Relaxed structures: Cs2KZrOF5

In Cs2KZrOF5, every Zr atom was replaced by Sn or Hf. Each began in the structure of Cs2KZrOF5, and the atoms and the lattice relaxed within its symmetry.

Cs2KZrOF5 (I4mm), relaxed in HSE06 (VASP):
{"group": "I4mm", "cell": {"a": 6.607, "c": 9.422}, "sites": [["Cs", "4b", 0, 0.5, 0.0046], ["F", "2a", 0, 0, 0.5303], ["F", "8c", 0.2204, 0.2204, 0.7418], ["K", "2a", 0, 0, 0.2457], ["O", "2a", 0, 0, 0.9626], ["Zr", "2a", 0, 0, 0.7658]]}

Cs2KZrOF5 (I4mm), relaxed in PBEsol (VASP):
{"group": "I4mm", "cell": {"a": 6.521, "c": 9.317}, "sites": [["Cs", "4b", 0, 0.5, 0.0051], ["F", "2a", 0, 0, 0.5283], ["F", "8c", 0.2226, 0.2226, 0.7411], ["K", "2a", 0, 0, 0.2469], ["O", "2a", 0, 0, 0.9659], ["Zr", "2a", 0, 0, 0.7654]]}

Cs2KZrOF5 (I4mm), relaxed in LDA (SIESTA):
{"group": "I4mm", "cell": {"a": 6.365, "c": 9.084}, "sites": [["Cs", "4b", 0, 0.5, 0.0047], ["F", "2a", 0, 0, 0.526], ["F", "8c", 0.2258, 0.2258, 0.74], ["K", "2a", 0, 0, 0.2495], ["O", "2a", 0, 0, 0.9706], ["Zr", "2a", 0, 0, 0.7654]]}

Cs2KSnOF5 (I4mm), relaxed in PBEsol (VASP):
{"group": "I4mm", "cell": {"a": 6.508, "c": 9.197}, "sites": [["Cs", "4b", 0, 0.5, 0.0028], ["F", "2a", 0, 0, 0.543], ["F", "8c", 0.2219, 0.2219, 0.7376], ["K", "2a", 0, 0, 0.2442], ["O", "2a", 0, 0, 0.9725], ["Sn", "2a", 0, 0, 0.7652]]}

Cs2KSnOF5 (I4mm), relaxed in r2SCAN (VASP):
{"group": "I4mm", "cell": {"a": 6.525, "c": 9.218}, "sites": [["Cs", "4b", 0, 0.5, 0.0013], ["F", "2a", 0, 0, 0.5441], ["F", "8c", 0.2206, 0.2206, 0.738], ["K", "2a", 0, 0, 0.2454], ["O", "2a", 0, 0, 0.9717], ["Sn", "2a", 0, 0, 0.7651]]}

Cs2KHfOF5 (I4mm), relaxed in PBEsol (VASP):
{"group": "I4mm", "cell": {"a": 6.486, "c": 9.301}, "sites": [["Cs", "4b", 0, 0.5, 0.0041], ["F", "2a", 0, 0, 0.5309], ["F", "8c", 0.2205, 0.2205, 0.7412], ["Hf", "2a", 0, 0, 0.7652], ["K", "2a", 0, 0, 0.2456], ["O", "2a", 0, 0, 0.9663]]}

Cs2KHfOF5 (I4mm), relaxed in r2SCAN (VASP):
{"group": "I4mm", "cell": {"a": 6.515, "c": 9.321}, "sites": [["Cs", "4b", 0, 0.5, 0.0031], ["F", "2a", 0, 0, 0.5315], ["F", "8c", 0.2199, 0.2199, 0.7415], ["Hf", "2a", 0, 0, 0.7655], ["K", "2a", 0, 0, 0.2463], ["O", "2a", 0, 0, 0.9654]]}

Cs2KHfOF5 (I4mm), relaxed in LDA (SIESTA):
{"group": "I4mm", "cell": {"a": 6.331, "c": 9.068}, "sites": [["Cs", "4b", 0, 0.5, 0.004], ["F", "2a", 0, 0, 0.5282], ["F", "8c", 0.2238, 0.2238, 0.74], ["Hf", "2a", 0, 0, 0.7654], ["K", "2a", 0, 0, 0.2487], ["O", "2a", 0, 0, 0.9707]]}
